Crystal record: Al2GaBNP3 (Amm2)

Al2GaBNP3 was modelled from Ga3BNP3 (Amm2; itself made from GaP by substitution) by replacing 66.7% of the Ga by Al in an ordered pattern.

Method
We optimised the atoms and lattice with plane-wave PBEsol in VASP, keeping the symmetry. For comparison we relaxed it with the machine-learned potential MACE-MPA-0.

Computing times, on virtual CPUs of a shared server
Method | k-points | One run
PBEsol (VASP) | 7×4×4 | 68 s on 1 CPU
HSE06 (VASP) | 4×2×2 | 2.7 min on 1 CPU
MACE-MPA-0 | n/a | under 1 s on 1 CPU
One run is the wall time to compute the 8-atom cell from scratch, at fixed geometry with those k-points, plus any analysis of its bands, orbitals and charges, which differs between methods.

The formation energy's elemental references include orthorhombic P.

Properties
Property | Method and value
Formation energy (eV/atom) | PBEsol gives −0.468, MACE-MPA-0 gives −0.443
Volume per atom (Å³) | PBEsol gives 15.53, MACE-MPA-0 gives 15.77
Bulk modulus (GPa) | PBEsol gives 116, MACE-MPA-0 gives 82

It has no band gap in PBEsol.

Stability
At 0 K, PBEsol finds no imaginary vibration at the zone centre. Its PBEsol energy of mixing from Ga3BNP3 and Al3BNP3 in the Amm2 structure is +25 meV/atom.

Structure
The crystal is orthorhombic (Amm2). Its primitive cell in fractional coordinates:
a, b, c = 3.476, 6.163, 6.163 Å; α, β, γ = 70.23°, 90°, 90°
B 0.5 0.5001 0.5001
N 0 0.8723 0.8723
P 0.5 0.8383 0.3864
P 0 0.3917 0.3917
P 0.5 0.3864 0.8383
Al 0 0.5447 0.9842
Al 0 0.9842 0.5447
Ga 0.5 0.9822 0.9822

Al has 1 N at 1.90 and 3 P at 2.32 to 2.37 Å; Ga has 2 N at 2.06 and 2 P at 2.35 Å; B has 4 P at 1.96 to 2.05 Å.